Cu5NiAl6 (Cmmm)

This crystal was built from Ru5RhAl6 (Cmmm) by replacing Rh by Ni, then replacing Ru by Cu.

Method
We optimised the atoms and lattice with plane-wave r2SCAN in VASP, keeping the symmetry. For comparison we relaxed it with the machine-learned potential PET-OMat-S.

Computing times, on virtual CPUs of a shared Intel Xeon server
Method | k-points | One run
r2SCAN (VASP) | 8×8×6 | not given
r2SCAN (GPAW) | 8×8×6 | 6.2 min on 8 CPUs
OFR2 (VASP) | 8×8×6 | not given
PET-OMat-S | n/a | under 1 s on 1 CPU
One run is the wall time to compute the 12-atom cell from scratch, at fixed geometry with those k-points, plus any analysis of its bands, orbitals and charges, which differs between methods.

The properties listed below are for a state with no moment on Ni. The density of states is a broadened average over interpolated bands, and can be 20% or more from the value at the Fermi level itself.

Structure
data_Cu5NiAl6
_symmetry_space_group_name_H-M 'Cmmm'
_symmetry_Int_Tables_number 65
_cell_length_a 4.123
_cell_length_b 12.377
_cell_length_c 5.948
_cell_angle_alpha 90
_cell_angle_beta 90
_cell_angle_gamma 90
loop_
_atom_site_label
_atom_site_fract_x
_atom_site_fract_y
_atom_site_fract_z
Al1 0 0.5 0.2551
Al2 0 0.1642 0.2537
Cu1 0 0 0
Cu2 0 0.3314 0
Cu3 0 0.3329 0.5
Ni1 0 0 0.5

Properties
Formation energy (eV/atom): r2SCAN gives −0.286, PET-OMat-S gives −0.263
Volume per atom (Å³): r2SCAN gives 12.65, PET-OMat-S gives 12.96
Density of states within 0.4 eV of E_F (states/eV per atom): r2SCAN gives 0.20

It has no band gap in r2SCAN.

Stability
At 0 K, PET-OMat-S finds almost no stiffness against one strain.